Relaxed structures: In2AlSb2As

Films of In2AlSb2As with (11-20) faces were cut to different thicknesses. Each has the bulk's composition, and bare surfaces. Indices refer to the conventional cell of the ordered crystal (P3m1). The in-plane lattice was held at the bulk's, and all atoms relaxed.

The (11-20) surface of In2AlSb2As (P3m1), 4.4 Å film, relaxed in PBEsol (VASP):
12
Lattice="10.8093 0 0 0 7.6767 0 0 0 15.2151" pbc="T T F"
Sb 6.113 6.575 6.051
Sb 9.924 1.553 6.228
As 2.45 3.987 6.335
In 7.368 1.077 7.318
In 3.61 6.151 7.275
Al 0.26 3.687 7.352
In 3.61 2.313 7.94
In 7.368 4.915 7.897
Al 0.26 7.525 7.863
As 2.45 0.149 8.88
Sb 9.924 5.391 8.987
Sb 6.113 2.737 9.164

The (11-20) surface of In2AlSb2As (P3m1), 6.6 Å film, relaxed in PBEsol (VASP):
18
Lattice="10.8093 0 0 0 7.6767 0 0 0 17.4303" pbc="T T F"
Sb 6.261 6.32 6.095
Sb 10.151 1.27 6.285
As 2.571 3.821 6.337
In 7.402 1.083 6.872
In 3.578 6.18 6.944
Al 0.261 3.647 7.048
As 2.486 0.162 8.715
Al 10.806 0.272 8.715
In 3.235 2.758 8.715
Sb 6.09 2.761 8.715
In 7.027 5.439 8.715
Sb 9.897 5.377 8.715
Al 0.261 3.647 10.383
In 3.578 6.18 10.487
In 7.402 1.083 10.559
Sb 10.151 1.27 11.145
As 2.571 3.821 11.093
Sb 6.261 6.32 11.336

The (11-20) surface of In2AlSb2As (P3m1), 8.9 Å film, relaxed in PBEsol (VASP):
24
Lattice="10.8093 0 0 0 7.6767 0 0 0 19.6454" pbc="T T F"
Sb 6.218 6.348 5.995
Sb 10.142 1.28 6.255
As 2.594 3.826 6.358
In 7.432 0.997 6.983
In 3.625 6.142 7.102
Al 0.316 3.589 7.156
In 7.142 5.288 8.458
Al 0.025 0.172 8.595
In 3.339 2.655 8.617
As 2.494 0.117 8.812
Sb 6.162 2.676 8.813
Sb 9.963 5.294 8.811
Sb 9.963 1.456 10.834
As 2.494 3.955 10.833
Sb 6.162 6.514 10.832
Al 0.025 4.011 11.05
In 3.339 6.493 11.028
In 7.142 1.449 11.188
In 3.625 2.304 12.543
Al 0.316 7.427 12.49
In 7.432 4.836 12.663
As 2.594 7.664 13.287
Sb 10.142 5.118 13.391
Sb 6.218 2.51 13.65

The (11-20) surface of In2AlSb2As (P3m1), 11.1 Å film, relaxed in PBEsol (VASP):
30
Lattice="10.8093 0 0 0 7.6767 0 0 0 21.8605" pbc="T T F"
Sb 6.257 6.274 6.02
Sb 10.187 1.236 6.299
As 2.623 3.79 6.406
In 7.453 0.959 6.901
Al 0.331 3.57 7.143
In 3.654 6.119 7.084
In 7.134 5.279 8.537
Al 0.05 0.154 8.66
In 3.327 2.66 8.71
Sb 6.153 2.663 8.667
As 2.516 0.11 8.773
Sb 9.957 5.289 8.758
In 7.216 1.395 10.93
Sb 10.046 1.378 10.93
As 2.504 3.928 10.93
Al 0.028 3.958 10.93
In 3.362 6.475 10.93
Sb 6.189 6.459 10.93
As 2.516 0.11 13.088
Sb 9.957 5.289 13.103
Al 0.05 0.154 13.2
In 3.327 2.66 13.15
Sb 6.153 2.663 13.194
In 7.134 5.279 13.323
Al 0.331 3.57 14.717
In 3.654 6.119 14.777
In 7.453 0.959 14.959
As 2.623 3.79 15.455
Sb 10.187 1.236 15.562
Sb 6.257 6.274 15.84
